Crystal record: WNi2Ag (P4/mmm)

WNi2Ag was built from WNi2Cu (P4/mmm) by replacing Cu by Ag.

We optimised the atoms and lattice with plane-wave r2SCAN in our DFT code, keeping the symmetry. For comparison we relaxed it with PBEsol (our DFT code).

Computing times, on virtual CPUs of a shared AMD EPYC server
Method | k-points | One run
r2SCAN (our DFT code) | 13×13×5 | 27 s on 1 CPU
PBEsol (our DFT code) | 13×13×5 | 15 s on 1 CPU
r2SCAN-L (VASP) | 13×13×5 | not given
r2SCAN+rVV10 (our DFT code) | 13×13×5 | 16 s on 1 CPU
HSE06 (our DFT code) | 11×11×4 | 54 s on 2 CPUs
HSE12+SOC (our DFT code) | 11×11×4 | 88 s on 8 CPUs
PBEsol+DMFT (w2dynamics) | 22×22×8 | not given
One run is the wall time to compute the 4-atom cell from scratch, at fixed geometry with those k-points, plus any analysis of its bands, orbitals and charges, which differs between methods. DMFT's k-points and times are for primitive cells, which can have fewer atoms, and one run covers its bands and all the iterations of its loop.

The properties listed below are for a state with no moment on Ni. The plasma energy is the unscreened one, from the bands' slopes on the Fermi surface, which was sampled on a fine grid of its own, and not on the k-mesh. It is not the plasmon's energy, which is shifted by transitions between bands. Among metals that have been measured, Drude fits to optical data mostly come within 10% of such values for simple and noble metals. They are up to about 40% lower for transition metals and their compounds, and lower still for strongly correlated ones. The mean over directions is a root mean square. Spin-orbit coupling can matter with W: in tests on metals with 5d elements, it lowered the plasma energy by 5% typically and 17% at most. The resistivity is only the part that phonons cause in a perfect, ordered crystal, by the Boltzmann equation with harmonic phonons and no thermal expansion. In tests, half of 74 compounds measured 1.1 to 2 times r2SCAN's value, or 1.2 to 2.1 times PBEsol's, in part from their defects. A quarter measured more, carbides often several times as much, and a few about a third less than was computed. Spin-orbit coupling is left out, and can matter with W: in tests with Ta, W, Re, Ir and Pt, leaving it out put the resistivity 4 to 36% low. The mean over directions is the inverse of the mean conductivity, and is near a polycrystal's value.

The crystal is tetragonal (P4/mmm). Its primitive cell in JSON:
{"lattice_angstrom": [[2.6965, 0.0, 0.0], [0.0, 2.6965, 0.0], [0.0, 0.0, 7.381]], "species": ["Ni", "Ni", "Ag", "W"], "fractional": [[0.5, 0.5, 0.2372], [0.5, 0.5, 0.7628], [0.0, 0.0, 0.5], [0.0, 0.0, 0.0]]}

At 0 K, r2SCAN finds no imaginary vibration in a supercell of 200 atoms. In r2SCAN it is unstable against its elements.

Formation energy (eV/atom): r2SCAN gives 0.151, PBEsol gives 0.076
Volume per atom (Å³): r2SCAN gives 13.42, PBEsol gives 13.21
Resistivity from phonons at 300 K (mean over directions), in μΩ cm: r2SCAN gives 11.26, PBEsol gives 9.73
Drude plasma energy (mean over directions), in eV: r2SCAN gives 5.59, PBEsol gives 5.72

It has no band gap in r2SCAN, and the states at the Fermi level are mainly Ni d and W d. It has none in HSE06 or HSE12+SOC either. The force field EAM has no result, as it relaxes the parent to another structure. Dynamical mean-field theory (PBEsol+DMFT in w2dynamics; U = 8.5 eV and J = 0.93 eV on Ni d) describes the paramagnet at 600 K. Such results depend on U and J. The paramagnet is a Fermi liquid. It has a mass enhancement of 1.3 and no large unscreened d moment.